Relaxed structures: SrHg3

In SrHg3, one Sr atom in 6 was replaced by Na or Ba. All runs used one cell of 24 atoms, in which the atoms and the lattice relaxed.

SrHg3 (P63/mmc), relaxed in r2SCAN (VASP):
{"group": "P6_3/mmc", "cell": {"a": 6.997, "c": 5.167}, "sites": [["Hg", "6h", 0.1553, 0.3106, 0.25], ["Sr", "2d", "1/3", "2/3", 0.75]]}

SrHg3 (P63/mmc), relaxed in PBEsol (VASP):
{"group": "P6_3/mmc", "cell": {"a": 6.873, "c": 5.093}, "sites": [["Hg", "6h", 0.1551, 0.3102, 0.25], ["Sr", "2d", "1/3", "2/3", 0.75]]}

SrHg3 (P63/mmc), relaxed in LDA (SIESTA):
{"group": "P6_3/mmc", "cell": {"a": 6.767, "c": 4.833}, "sites": [["Hg", "6h", 0.1482, 0.2964, 0.75], ["Sr", "2c", "1/3", "2/3", 0.25]]}

Na substituting for Sr in SrHg3 (P63/mmc), 1 in 6, relaxed in r2SCAN (VASP):
{"group": "R32", "cell": {"a": 11.998, "c": 15.53}, "sites": [["Hg", "9d", 0, 0.5137, 0], ["Hg", "9e", 0, 0.8019, 0.5], ["Hg", "18f", 0.0025, 0.8397, 0.8351], ["Hg", "18f", 0.0082, 0.5135, 0.663], ["Na", "3a", 0, 0, 0], ["Sr", "6c", 0, 0, 0.3459], ["Sr", "9e", 0, 0.3288, 0.5]]}

Na substituting for Sr in SrHg3 (P63/mmc), 1 in 6, relaxed in PBEsol (VASP):
{"group": "R32", "cell": {"a": 11.78, "c": 15.311}, "sites": [["Hg", "9d", 0, 0.797, 0], ["Hg", "9e", 0, 0.5135, 0.5], ["Hg", "18f", 0.0033, 0.8414, 0.3337], ["Hg", "18f", 0.0087, 0.5135, 0.1628], ["Na", "3b", 0, 0, 0.5], ["Sr", "6c", 0, 0, 0.1516], ["Sr", "9d", 0, 0.3282, 0]]}

Na substituting for Sr in SrHg3 (P63/mmc), 1 in 6, relaxed in LDA (SIESTA):
{"group": "R32", "cell": {"a": 11.414, "c": 14.652}, "sites": [["Hg", "9d", 0, 0.7778, 0], ["Hg", "9e", 0, 0.5252, 0.5], ["Hg", "18f", 0.0075, 0.8505, 0.3302], ["Hg", "18f", 0.0178, 0.518, 0.1621], ["Na", "3b", 0, 0, 0.5], ["Sr", "6c", 0, 0, 0.1395], ["Sr", "9d", 0, 0.3234, 0]]}

Ba substituting for Sr in SrHg3 (P63/mmc), 1 in 6, relaxed in r2SCAN (VASP):
{"group": "R32", "cell": {"a": 12.194, "c": 15.603}, "sites": [["Ba", "3a", 0, 0, 0], ["Hg", "9d", 0, 0.5077, 0], ["Hg", "9e", 0, 0.8333, 0.5], ["Hg", "18f", 0.0031, 0.8148, 0.1679], ["Hg", "18f", 0.006, 0.5161, 0.3306], ["Sr", "6c", 0, 0, 0.3264], ["Sr", "9e", 0, 0.3367, 0.5]]}

Ba substituting for Sr in SrHg3 (P63/mmc), 1 in 6, relaxed in PBEsol (VASP):
{"group": "R32", "cell": {"a": 11.987, "c": 15.339}, "sites": [["Ba", "3a", 0, 0, 0], ["Hg", "9d", 0, 0.5081, 0], ["Hg", "9e", 0, 0.8347, 0.5], ["Hg", "18f", 0.004, 0.8145, 0.1672], ["Hg", "18f", 0.0063, 0.5168, 0.3309], ["Sr", "6c", 0, 0, 0.3254], ["Sr", "9e", 0, 0.3369, 0.5]]}

Ba substituting for Sr in SrHg3 (P63/mmc), 1 in 6, relaxed in LDA (SIESTA):
{"group": "R32", "cell": {"a": 11.8, "c": 14.527}, "sites": [["Ba", "3a", 0, 0, 0], ["Hg", "9d", 0, 0.515, 0], ["Hg", "9e", 0, 0.8245, 0.5], ["Hg", "18f", 0.0045, 0.8105, 0.1667], ["Hg", "18f", 0.0059, 0.5242, 0.3323], ["Sr", "6c", 0, 0, 0.3265], ["Sr", "9e", 0, 0.3369, 0.5]]}
